Tetragonal LiEu2Ge2 from first principles

The starting structure is that of MgTb2Ge2 (P4/mbm), with Tb replaced by Eu, and Mg replaced by Li.

Method
VASP relaxed the atoms and the lattice in PBE+U, with PBE PAW potentials (Li_sv, Ge_d, Eu), a 520 eV cutoff, Gaussian smearing of 0.1 eV, U = 6 eV on Eu f and 4×4×6 k-points along the computed cell's own vectors. The spins are collinear and spin–orbit coupling is left out, so no moment has an orbital part. An atom's moment is the part within a sphere round it, so the atoms' moments needn't add up to the cell's. In a test, a search of spin orders like the one below ended with antiparallel spins for three in four known antiferromagnets, and with parallel ones for seven in eight ferromagnets.

Computing times, on virtual CPUs of a shared Intel Xeon server
Method | k-points | Work | Runs | Total CPU time
PBE+U (VASP) | 4×4×6 | 1 cell of 10 atoms, relaxed | 10 | 39 h
A total includes any relaxation, mostly from another method's geometry, and further runs for band edges, spin states, other properties or references, whose cells and meshes can differ.

The PBE+U formation energy is against the pure elements, each relaxed by the same method, and has no fitted corrections. In a test on known compounds, such values lay typically 0.05 eV per atom from measured enthalpies, and over 0.18 in one case of ten. It doesn't show whether the crystal is stable against other compounds.

Structure
The crystal is tetragonal (P4/mbm). Its 10-atom cell in POSCAR format:
LiEu2Ge2
1.0
7.7906 0 0
0 7.7906 0
0 0 4.4988
Li Ge Eu
2 4 4
Direct
0.5 0.5 0
0 0 0
0.3853 0.8853 0
0.6147 0.1147 0
0.1147 0.3853 0
0.8853 0.6147 0
0.1787 0.6787 0.5
0.8213 0.3213 0.5
0.3213 0.1787 0.5
0.6787 0.8213 0.5

Spin moments in μB, in the same order of atoms:
PBE+U: 0.01 0.01 −0.02 −0.02 −0.02 −0.02 6.75 6.75 6.75 6.75

Results
Net spin moment of the 10-atom cell: PBE+U gives 29.17 μB
Formation energy: PBE+U gives −0.486 eV/atom
Volume: PBE+U gives 27.30 Å³ per atom

In PBE+U the state given has parallel spins, and no gap or one of under 0.1 eV. Its spins started with sizes of 7 μB on Eu. The crystal was first relaxed from a start with parallel spins, and two other patterns of signs were then tried at that geometry. The first state is the one given. The nearest other had antiparallel spins that cancel, and lay 5 meV per atom of Eu above it. So small a difference leaves the true order open. The relaxation kept the symmetry of the atoms and their starting spins. Any distortions of under 0.02 Å were then averaged out.